Relaxed structures: Tl2CrF6

In Tl2CrF6, every Cr atom was replaced by Mn or W. Each began in the structure of Tl2CrF6, and the atoms and the lattice relaxed within its symmetry.

Tl2CrF6 (P-3m1), spin-polarized, relaxed in PBEsol (our DFT code):
{"group": "P-3m1", "cell": {"a": 5.782, "c": 4.812}, "sites": [["Cr", "1a", 0, 0, 0], ["F", "6i", 0.1516, 0.3031, 0.2131], ["Tl", "2d", "1/3", "2/3", 0.7076]]}

Tl2CrF6 (P-3m1), spin-polarized, relaxed in LDA (SIESTA):
{"group": "P-3m1", "cell": {"a": 5.639, "c": 4.507}, "sites": [["Cr", "1a", 0, 0, 0], ["F", "6i", 0.1549, 0.3097, 0.2242], ["Tl", "2d", "1/3", "2/3", 0.7131]]}

Tl2MnF6 (P-3m1), spin-polarized, relaxed in r2SCAN (our DFT code):
{"group": "P-3m1", "cell": {"a": 5.816, "c": 4.793}, "sites": [["F", "6i", 0.1491, 0.2982, 0.2127], ["Mn", "1a", 0, 0, 0], ["Tl", "2d", "1/3", "2/3", 0.6991]]}

Tl2MnF6 (P-3m1), spin-polarized, relaxed in TM (VASP):
{"group": "P-3m1", "cell": {"a": 5.772, "c": 4.645}, "sites": [["F", "6i", 0.1524, 0.3047, 0.2209], ["Mn", "1a", 0, 0, 0], ["Tl", "2d", "1/3", "2/3", 0.7017]]}

Tl2MnF6 (P-3m1), spin-polarized, relaxed in LDA (SIESTA):
{"group": "P-3m1", "cell": {"a": 5.624, "c": 4.52}, "sites": [["F", "6i", 0.1539, 0.3079, 0.2224], ["Mn", "1a", 0, 0, 0], ["Tl", "2d", "1/3", "2/3", 0.7094]]}

Tl2WF6 (P-3m1), relaxed in PBEsol (our DFT code):
{"group": "P-3m1", "cell": {"a": 6.117, "c": 4.609}, "sites": [["F", "6i", 0.1591, 0.3181, 0.2186], ["Tl", "2d", "1/3", "2/3", 0.7113], ["W", "1a", 0, 0, 0]]}

Tl2WF6 (P-3m1), relaxed in r2SCAN (our DFT code):
{"group": "P-3m1", "cell": {"a": 6.253, "c": 4.449}, "sites": [["F", "6i", 0.1601, 0.3202, 0.2074], ["Tl", "2d", "1/3", "2/3", 0.7079], ["W", "1a", 0, 0, 0]]}

Tl2WF6 (P-3m1), relaxed in LDA (SIESTA):
{"group": "P-3m1", "cell": {"a": 5.926, "c": 4.399}, "sites": [["F", "6i", 0.1626, 0.3253, 0.2318], ["Tl", "2d", "1/3", "2/3", 0.7162], ["W", "1a", 0, 0, 0]]}

Tl2WF6 (P-3m1), held on the lattice of Tl2CrF6, relaxed in PBEsol (our DFT code):
{"group": "P-3m1", "cell": {"a": 5.782, "c": 4.812}, "sites": [["F", "6i", 0.1614, 0.3227, 0.2302], ["Tl", "2d", "1/3", "2/3", 0.6933], ["W", "1a", 0, 0, 0]]}

Tl2WF6 (P-3m1), held on the lattice of Tl2CrF6, relaxed in r2SCAN (our DFT code) (doubtful: a control may not isolate what it is meant to, or may not be quite as described):
{"group": "P-3m1", "cell": {"a": 5.856, "c": 4.763}, "sites": [["F", "6i", 0.1603, 0.3207, 0.231], ["Tl", "2d", "1/3", "2/3", 0.6947], ["W", "1a", 0, 0, 0]]}

Tl2WF6 (P-3m1), held on the lattice of Tl2CrF6, relaxed in LDA (SIESTA):
{"group": "P-3m1", "cell": {"a": 5.639, "c": 4.509}, "sites": [["F", "6i", 0.1659, 0.3318, 0.2404], ["Tl", "2d", "1/3", "2/3", 0.714], ["W", "1a", 0, 0, 0]]}
